Relaxed structures: In2MnFeO6

Shear strain was applied to In2MnFeO6 between [0001] and [1-100]. The strain is the decrease of the right angle between them, in hundredths of a radian. Only the atoms relaxed in the strained cells.

In2MnFeO6 (P-6m2), +1.12% shear strain between [0001] and [1-100], spin-polarized, relaxed in PBE (VASP):
{"group": "Cm", "cell": {"a": 5.875, "b": 3.392, "c": 12.19, "beta": 90.64}, "sites": [["Fe", "2a", 0, 0, 0.5], ["In", "2a", 0.3328, 0, 0.7525], ["In", "2a", 0.3338, 0, 0.2476], ["Mn", "2a", 0.1666, 0.5, 0], ["O", "2a", 0.0013, 0, 0.3303], ["O", "2a", 0.1666, 0.5, 0.1576], ["O", "2a", 0.1667, 0.5, 0.8424], ["O", "2a", 0.3334, 0, 0.5], ["O", "2a", 0.3334, 0, 0], ["O", "2a", 0.4986, 0.5, 0.6697]]}

In2MnFeO6 (P-6m2), +2.25% shear strain between [0001] and [1-100], spin-polarized, relaxed in PBE (VASP):
{"group": "Cm", "cell": {"a": 5.875, "b": 3.392, "c": 12.19, "beta": 91.29}, "sites": [["Fe", "2a", 0.0001, 0, 0.5], ["In", "2a", 0.3323, 0, 0.7525], ["In", "2a", 0.3343, 0, 0.2476], ["Mn", "2a", 0.1666, 0.5, 0], ["O", "2a", 0.0026, 0, 0.3303], ["O", "2a", 0.1665, 0.5, 0.1576], ["O", "2a", 0.1668, 0.5, 0.8424], ["O", "2a", 0.3333, 0, 0], ["O", "2a", 0.3335, 0, 0.5], ["O", "2a", 0.4973, 0.5, 0.6697]]}

In2MnFeO6 (P-6m2), +3.38% shear strain between [0001] and [1-100], spin-polarized, relaxed in PBE (VASP):
{"group": "Cm", "cell": {"a": 5.875, "b": 3.392, "c": 12.191, "beta": 91.94}, "sites": [["Fe", "2a", 0.0003, 0, 0.5], ["In", "2a", 0.3318, 0, 0.7525], ["In", "2a", 0.3347, 0, 0.2476], ["Mn", "2a", 0.1665, 0.5, 0], ["O", "2a", 0.0039, 0, 0.3303], ["O", "2a", 0.1665, 0.5, 0.1575], ["O", "2a", 0.1669, 0.5, 0.8425], ["O", "2a", 0.3332, 0, 0], ["O", "2a", 0.3338, 0, 0.5], ["O", "2a", 0.4958, 0.5, 0.6697]]}
